Relaxed structures: La2Ni2AsP

In La2Ni2AsP, every As atom was replaced by Si or Ge. Each began in the structure of La2Ni2AsP, and the atoms and the lattice relaxed within its symmetry.

La2Ni2AsP (P-6m2), relaxed in LDA (VASP):
{"group": "P-6m2", "cell": {"a": 4.021, "c": 8.061}, "sites": [["As", "1d", "1/3", "2/3", 0.5], ["La", "2g", 0, 0, 0.2443], ["Ni", "1c", "1/3", "2/3", 0], ["Ni", "1f", "2/3", "1/3", 0.5], ["P", "1e", "2/3", "1/3", 0]]}

La2Ni2AsP (P-6m2), relaxed in LAK (VASP):
{"group": "P-6m2", "cell": {"a": 4.152, "c": 8.279}, "sites": [["As", "1d", "1/3", "2/3", 0.5], ["La", "2g", 0, 0, 0.2443], ["Ni", "1c", "1/3", "2/3", 0], ["Ni", "1f", "2/3", "1/3", 0.5], ["P", "1e", "2/3", "1/3", 0]]}

La2Ni2AsP (P-6m2), relaxed in HSE06 (our DFT code):
{"group": "P-6m2", "cell": {"a": 4.11, "c": 8.068}, "sites": [["As", "1d", "1/3", "2/3", 0.5], ["La", "2g", 0, 0, 0.245], ["Ni", "1c", "1/3", "2/3", 0], ["Ni", "1f", "2/3", "1/3", 0.5], ["P", "1e", "2/3", "1/3", 0]]}

La2Ni2AsP (P-6m2), relaxed in HISS (our DFT code):
{"group": "P-6m2", "cell": {"a": 4.121, "c": 7.99}, "sites": [["As", "1d", "1/3", "2/3", 0.5], ["La", "2g", 0, 0, 0.2457], ["Ni", "1c", "1/3", "2/3", 0], ["Ni", "1f", "2/3", "1/3", 0.5], ["P", "1e", "2/3", "1/3", 0]]}

La2Ni2SiP (P-6m2), relaxed in PBEsol (our DFT code):
{"group": "P-6m2", "cell": {"a": 3.994, "c": 8.341}, "sites": [["La", "2g", 0, 0, 0.2449], ["Ni", "1c", "1/3", "2/3", 0], ["Ni", "1f", "2/3", "1/3", 0.5], ["P", "1e", "2/3", "1/3", 0], ["Si", "1d", "1/3", "2/3", 0.5]]}

La2Ni2SiP (P-6m2), relaxed in HSE06 (our DFT code):
{"group": "P-6m2", "cell": {"a": 4.057, "c": 8.317}, "sites": [["La", "2g", 0, 0, 0.2429], ["Ni", "1c", "1/3", "2/3", 0], ["Ni", "1f", "2/3", "1/3", 0.5], ["P", "1e", "2/3", "1/3", 0], ["Si", "1d", "1/3", "2/3", 0.5]]}

La2Ni2SiP (P-6m2), relaxed in HISS (our DFT code):
{"group": "P-6m2", "cell": {"a": 4.061, "c": 8.289}, "sites": [["La", "2g", 0, 0, 0.2401], ["Ni", "1c", "1/3", "2/3", 0], ["Ni", "1f", "2/3", "1/3", 0.5], ["P", "1e", "2/3", "1/3", 0], ["Si", "1d", "1/3", "2/3", 0.5]]}

La2Ni2GeP (P-6m2), relaxed in PBEsol (our DFT code):
{"group": "P-6m2", "cell": {"a": 4.043, "c": 8.27}, "sites": [["Ge", "1d", "1/3", "2/3", 0.5], ["La", "2g", 0, 0, 0.2426], ["Ni", "1c", "1/3", "2/3", 0], ["Ni", "1f", "2/3", "1/3", 0.5], ["P", "1e", "2/3", "1/3", 0]]}

La2Ni2GeP (P-6m2), relaxed in LDA (VASP):
{"group": "P-6m2", "cell": {"a": 4.011, "c": 8.21}, "sites": [["Ge", "1d", "1/3", "2/3", 0.5], ["La", "2g", 0, 0, 0.2429], ["Ni", "1c", "1/3", "2/3", 0], ["Ni", "1f", "2/3", "1/3", 0.5], ["P", "1e", "2/3", "1/3", 0]]}

La2Ni2GeP (P-6m2), relaxed in LAK (VASP):
{"group": "P-6m2", "cell": {"a": 4.153, "c": 8.446}, "sites": [["Ge", "1d", "1/3", "2/3", 0.5], ["La", "2g", 0, 0, 0.2421], ["Ni", "1c", "1/3", "2/3", 0], ["Ni", "1f", "2/3", "1/3", 0.5], ["P", "1e", "2/3", "1/3", 0]]}

La2Ni2GeP (P-6m2), relaxed in HSE06 (our DFT code):
{"group": "P-6m2", "cell": {"a": 4.102, "c": 8.28}, "sites": [["Ge", "1d", "1/3", "2/3", 0.5], ["La", "2g", 0, 0, 0.239], ["Ni", "1c", "1/3", "2/3", 0], ["Ni", "1f", "2/3", "1/3", 0.5], ["P", "1e", "2/3", "1/3", 0]]}

La2Ni2GeP (P-6m2), relaxed in HISS (our DFT code):
{"group": "P-6m2", "cell": {"a": 4.101, "c": 8.259}, "sites": [["Ge", "1d", "1/3", "2/3", 0.5], ["La", "2g", 0, 0, 0.2384], ["Ni", "1c", "1/3", "2/3", 0], ["Ni", "1f", "2/3", "1/3", 0.5], ["P", "1e", "2/3", "1/3", 0]]}
